Monoclinic Ca8Ni3Pb from first principles

This crystal was modelled from Ca2Ni (Pnma) by replacing 25% of the Ni by Cu in an ordered pattern, then replacing Cu by Pb.

r2SCAN: meta-GGA DFT (VASP), gave the structure
PBEsol: plane-wave DFT (VASP), relaxed for itself
PET-OMat-S: machine-learned potential, relaxed for itself

Computing times, on virtual CPUs of a shared Intel Xeon server
Method | k-points | One run
r2SCAN (VASP) | 5×7×2 | not given
r2SCAN (GPAW) | 5×7×2 | 14 min on 8 CPUs
PBEsol (VASP) | 5×7×2 | not given
SCAN+rVV10 (VASP) | 5×7×2 | not given
PET-OMat-S | n/a | under 1 s on 1 CPU
One run is the wall time to compute the 12-atom cell from scratch, at fixed geometry with those k-points, plus any analysis of its bands, orbitals and charges, which differs between methods.

The properties listed below are for a state with no moment on Ni. The density of states is a broadened average over interpolated bands, and can be 20% or more from the value at the Fermi level itself.

The crystal is monoclinic (Pm). Its primitive cell in fractional coordinates:
a, b, c = 6.259, 3.943, 15.181 Å; α, β, γ = 90°, 88.54°, 90°
Ca 0.6312 0.25 0.6542
Ca 0.3708 0.75 0.3472
Ca 0.8782 0.75 0.1857
Ca 0.1245 0.25 0.8306
Ca 0.8576 0.25 0.4219
Ca 0.1464 0.75 0.5882
Ca 0.6048 0.75 0.8932
Ca 0.3677 0.25 0.0834
Pb 0.878 0.25 0.0189
Ni 0.1498 0.75 0.9731
Ni 0.5873 0.75 0.5138
Ni 0.4036 0.25 0.4899

At 0 K, PET-OMat-S finds no imaginary vibration in a supercell of 48 atoms.

Property | r2SCAN | PBEsol | PET-OMat-S
Formation energy (eV/atom) | −0.138 | −0.138 | −0.150
Volume per atom (Å³) | 31.22 | 29.80 | 30.96
Bulk modulus (GPa) | n/a | n/a | 22
Density of states within 0.4 eV of E_F (states/eV per atom) | 0.80 | 0.85 | n/a

It has no band gap in r2SCAN, and the states at the Fermi level are mainly Ni d and Ca d.